Relaxed structures: Al2O3

The amount of P in Al2O3 was varied, by putting it in place of one O atom (site 1 of 3) in cells of 40 and 20 atoms. In each cell the atoms and the lattice relaxed.

Al2O3 (P21/c), relaxed in r2SCAN:
{"group": "P2_1/c", "cell": {"a": 3.157, "b": 12.042, "c": 5.207, "beta": 105.53}, "sites": [["Al", "4e", 0.0794, 0.666, 0.6565], ["Al", "4e", 0.3186, 0.567, 0.1768], ["O", "4e", 0.0942, 0.6943, 0.0039], ["O", "4e", 0.1728, 0.5078, 0.8095], ["O", "4e", 0.4827, 0.1266, 0.9956]]}

Al2O3 (P21/c), relaxed in HISS:
{"group": "P2_1/c", "cell": {"a": 3.147, "b": 11.972, "c": 5.182, "beta": 105.59}, "sites": [["Al", "4e", 0.0803, 0.666, 0.6568], ["Al", "4e", 0.3192, 0.5668, 0.1774], ["O", "4e", 0.0975, 0.6943, 0.0041], ["O", "4e", 0.1729, 0.5073, 0.8101], ["O", "4e", 0.4818, 0.1264, 0.9945]]}

P substituting for O (site 1 of 3) in Al2O3 (P21/c), 4.17% P, spin-polarized, relaxed in r2SCAN:
40
Lattice="-1.7504 -0.0131 -5.0477 6.3231 -0.0984 -0.0177 0.1889 -12.4336 -0.0977" pbc="T T T"
P 4.431 -3.963 -5.085
O 1.406 -8.729 -5.048
O 2.892 -1.487 -4.896
Al 1.34 -2.246 -4.45
Al 2.446 -5.38 -4.35
Al 4.543 -1.847 -4.165
O 3.776 -6.685 -4.12
O 0.961 -6.476 -4.091
Al -0.797 -6.037 -3.966
O 4.836 -12.524 -3.604
O 1.613 -12.328 -3.503
Al 3.245 -11.635 -3.491
Al 0.074 -11.499 -3.5
Al 3.905 -8.444 -3.412
Al 0.908 -8.33 -3.327
O -0.669 -4.697 -2.783
O -0.76 -7.659 -2.722
O 2.474 -4.656 -2.669
O 1.128 -2.36 -2.676
O 3.74 -10.105 -2.618
O 0.406 -9.965 -2.601
O 2.41 -8.01 -2.44
O 4.348 -2.395 -2.409
Al 0.889 -4.046 -2.062
Al 4.058 -4.182 -1.875
O 3.22 -12.39 -1.686
Al 1.416 -0.797 -1.723
O 0.036 -12.329 -1.612
Al 4.587 -0.828 -1.523
O 4.163 -6.181 -1.101
Al 0.109 -10.372 -0.859
Al 2.638 -7.17 -0.879
Al 5.697 -7.225 -0.927
Al 3.31 -10.388 -0.849
O 1.009 -6.41 -0.807
O 3.33 -3.874 -0.162
O 4.853 -10.965 -0.125
O 1.695 -10.817 -0.138
O 6.118 -8.812 -0.123
O 1.577 -1.515 -0.033

P substituting for O (site 1 of 3) in Al2O3 (P21/c), 4.17% P, spin-polarized, relaxed in PBEsol:
40
Lattice="-1.7475 -0.0199 -5.0481 6.3454 -0.0986 -0.0292 0.1905 -12.4121 -0.1151" pbc="T T T"
O 1.428 -8.709 -5.082
O -0.169 -1.542 -5.06
P 4.498 -3.997 -5.042
O 2.918 -1.481 -4.889
Al 2.457 -5.383 -4.358
Al 1.361 -2.232 -4.418
O 3.786 -6.693 -4.163
Al 4.565 -1.854 -4.164
O 0.943 -6.454 -4.124
Al -0.818 -5.971 -4.019
O 4.861 -12.507 -3.62
O 1.617 -12.352 -3.535
Al 3.252 -11.635 -3.524
Al 0.085 -11.489 -3.525
Al 3.923 -8.441 -3.455
Al 0.903 -8.308 -3.359
O -0.663 -4.658 -2.751
O 3.758 -10.099 -2.656
O -0.771 -7.649 -2.748
O 2.505 -4.668 -2.673
O 0.422 -9.953 -2.63
O 1.149 -2.383 -2.641
O 2.421 -7.999 -2.478
O 4.364 -2.39 -2.405
Al 0.933 -4.081 -2.009
Al 4.087 -4.176 -1.872
O 3.224 -12.367 -1.705
Al 1.423 -0.811 -1.708
O 0.048 -12.302 -1.62
Al 4.606 -0.815 -1.522
O 4.174 -6.148 -1.13
Al 5.708 -7.217 -0.976
Al 0.111 -10.364 -0.885
Al 3.318 -10.364 -0.886
Al 2.638 -7.146 -0.92
O 1.002 -6.381 -0.879
O 4.863 -10.957 -0.162
O 1.706 -10.8 -0.162
O 6.15 -8.802 -0.165
O 3.363 -3.858 -0.159

P substituting for O (site 1 of 3) in Al2O3 (P21/c), 4.17% P, spin-polarized, relaxed in HISS:
40
Lattice="-1.7469 -0.0071 -5.0238 6.3034 -0.0964 -0.015 0.1853 -12.3729 -0.0816" pbc="T T T"
P 4.426 -3.933 -5.056
O 1.39 -8.682 -5.008
O 2.883 -1.467 -4.869
Al 1.338 -2.224 -4.432
Al 2.437 -5.351 -4.323
O 3.763 -6.646 -4.083
O 0.957 -6.437 -4.057
Al 4.53 -1.825 -4.143
Al -0.795 -6.02 -3.923
O 4.819 -12.452 -3.571
O 1.602 -12.254 -3.467
Al 3.23 -11.576 -3.462
Al 0.07 -11.437 -3.473
Al 3.887 -8.4 -3.381
Al 0.903 -8.286 -3.296
O -0.677 -4.674 -2.758
O -0.759 -7.619 -2.7
O 2.459 -4.623 -2.651
O 1.121 -2.342 -2.669
O 3.718 -10.053 -2.591
O 0.396 -9.913 -2.574
O 2.399 -7.97 -2.416
O 4.339 -2.374 -2.394
Al 0.876 -4.018 -2.06
Al 4.036 -4.15 -1.87
O 3.207 -12.333 -1.67
Al 1.411 -0.787 -1.716
O 0.033 -12.269 -1.592
Al 4.574 -0.815 -1.511
O 4.15 -6.16 -1.076
Al 5.678 -7.189 -0.904
Al 2.628 -7.136 -0.859
Al 0.103 -10.323 -0.842
Al 3.296 -10.335 -0.831
O 1.005 -6.395 -0.774
O 3.341 -3.849 -0.161
O 4.832 -10.912 -0.114
O 1.687 -10.762 -0.128
O 6.084 -8.771 -0.106
O 1.575 -1.509 -0.036

P substituting for O (site 1 of 3) in Al2O3 (P21/c), 8.33% P, relaxed in r2SCAN:
20
Lattice="-3.084 0.0531 -0.0056 1.3534 0.0218 -5.1864 0.1984 -13.0296 0.1111" pbc="T T T"
O -0.097 -11.33 -5.054
O 1.235 -9.18 -4.988
Al -1.836 -1.659 -4.386
Al -0.734 -5.945 -4.253
O 0.797 -6.914 -3.947
O -1.529 -12.919 -3.475
Al 0.042 -11.99 -3.361
Al 0.845 -8.771 -3.222
O -0.626 -4.771 -2.832
O -1.949 -2.202 -2.654
O 0.557 -10.532 -2.428
O -0.704 -8.363 -2.383
Al -2.157 -3.966 -2.25
Al -1.75 -0.666 -1.692
O 0.003 -12.821 -1.525
O -2.05 -6.766 -0.756
Al 0.12 -10.838 -0.652
Al -0.52 -7.676 -0.72
P -0.048 -3.995 -0.096
O -1.639 -1.326 -0.018

P substituting for O (site 1 of 3) in Al2O3 (P21/c), 8.33% P, relaxed in PBEsol:
20
Lattice="-3.0848 0.0651 -0.0007 1.3616 0.0014 -5.1887 0.2494 -13.0197 0.0731" pbc="T T T"
O -0.047 -11.336 -5.088
O 1.312 -9.186 -5.029
Al -1.858 -1.679 -4.368
Al -0.666 -5.936 -4.289
O 0.857 -6.936 -3.993
O -1.495 -12.926 -3.502
Al 0.08 -11.991 -3.395
Al 0.898 -8.777 -3.261
O -0.576 -4.78 -2.852
O -1.937 -2.216 -2.631
O 0.62 -10.53 -2.47
O -0.65 -8.355 -2.409
Al -2.104 -3.987 -2.217
Al -1.766 -0.664 -1.68
O 0.041 -12.803 -1.551
Al -0.472 -7.65 -0.751
O -2 -6.708 -0.808
Al 0.163 -10.827 -0.694
P -0.135 -4 -0.095
O -1.67 -1.331 -0.005
